Relaxed structures: CdTe

Shear strain was applied to CdTe between [11-20] and [0001]. The strain is the decrease of the right angle between them, in hundredths of a radian. Only the atoms relaxed in the strained cells.

CdTe (P3121), relaxed in LDA (VASP):
{"group": "P3_121", "cell": {"a": 4.486, "c": 10.151}, "sites": [["Cd", "3a", 0, 0.4978, "2/3"], ["Te", "3b", 0, 0.4988, "1/6"]]}

CdTe (P3121), relaxed in SCAN+rVV10 (VASP):
{"group": "P3_121", "cell": {"a": 4.518, "c": 10.386}, "sites": [["Cd", "3a", 0, 0.4798, "2/3"], ["Te", "3b", 0, 0.4905, "1/6"]]}

CdTe (P3121), +1.2% shear strain between [11-20] and [0001], relaxed in PBEsol (GPAW):
6
Lattice="2.2566 0.0135 3.9085 2.2566 0.0135 -3.9085 0.0613 10.221 0" pbc="T T T"
Te 1.141 1.71 -1.953
Cd 3.391 3.427 -1.967
Cd 1.173 6.821 -1.95
Te 3.429 8.538 -1.962
Cd 2.266 0.013 0.011
Te 2.292 5.124 0.005

CdTe (P3121), +1.2% shear strain between [11-20] and [0001], relaxed in r2SCAN (VASP):
6
Lattice="2.2817 0.0139 3.952 2.2817 0.0139 -3.952 0.062 10.4668 0" pbc="T T T"
Te 1.154 1.751 -1.977
Cd 3.431 3.51 -1.986
Cd 1.187 6.985 -1.974
Te 3.468 8.743 -1.982
Cd 2.289 0.014 0.011
Te 2.316 5.247 0.004

CdTe (P3121), +2.4% shear strain between [11-20] and [0001], relaxed in PBEsol (GPAW):
6
Lattice="2.2566 0.0271 3.9085 2.2566 0.0271 -3.9085 0.1227 10.221 0" pbc="T T T"
Te 1.156 1.717 -1.958
Cd 3.403 3.448 -1.971
Cd 1.223 6.828 -1.955
Te 3.475 8.558 -1.966
Cd 2.266 0.027 0.022
Te 2.322 5.137 0.01

CdTe (P3121), +2.4% shear strain between [11-20] and [0001], relaxed in r2SCAN (VASP):
{"group": "C2", "cell": {"a": 4.564, "b": 7.904, "c": 10.468, "beta": 91.38}, "sites": [["Cd", "2b", 0, 0.5027, 0.5], ["Cd", "4c", 0.2463, 0.249, 0.1667], ["Te", "2a", 0, 0.5009, 0], ["Te", "4c", 0.2483, 0.249, 0.6666]]}

CdTe (P3121), +3.6% shear strain between [11-20] and [0001], relaxed in PBEsol (GPAW):
6
Lattice="2.2566 0.0406 3.9085 2.2566 0.0406 -3.9085 0.184 10.221 0" pbc="T T T"
Te 1.171 1.724 -1.962
Cd 3.415 3.468 -1.974
Cd 1.274 6.835 -1.96
Te 3.522 8.579 -1.969
Cd 2.264 0.04 0.033
Te 2.352 5.151 0.015

CdTe (P3121), +3.6% shear strain between [11-20] and [0001], relaxed in LDA (VASP):
6
Lattice="2.243 0.0403 3.8849 2.243 0.0403 -3.8849 0.1829 10.1505 0" pbc="T T T"
Cd 3.391 3.444 -1.966
Cd 1.269 6.787 -1.951
Te 3.501 8.52 -1.955
Te 1.163 1.712 -1.948
Cd 2.251 0.04 0.034
Te 2.339 5.115 0.016

CdTe (P3121), +3.6% shear strain between [11-20] and [0001], relaxed in r2SCAN (VASP):
6
Lattice="2.2817 0.0416 3.952 2.2817 0.0416 -3.952 0.186 10.4668 0" pbc="T T T"
Te 1.183 1.765 -1.986
Cd 3.457 3.551 -1.989
Cd 1.29 6.999 -1.986
Te 3.565 8.785 -1.988
Cd 2.284 0.042 0.032
Te 2.376 5.275 0.012

CdTe (P3121), +3.6% shear strain between [11-20] and [0001], relaxed in SCAN+rVV10 (VASP):
6
Lattice="2.2569 0.0412 3.9091 2.2569 0.0412 -3.9091 0.184 10.3778 0" pbc="T T T"
Te 1.187 1.749 -1.97
Cd 1.301 6.94 -2.026
Cd 3.443 3.521 -1.948
Te 3.533 8.708 -1.931
Te 2.327 5.233 0
Cd 2.211 0.041 0.056
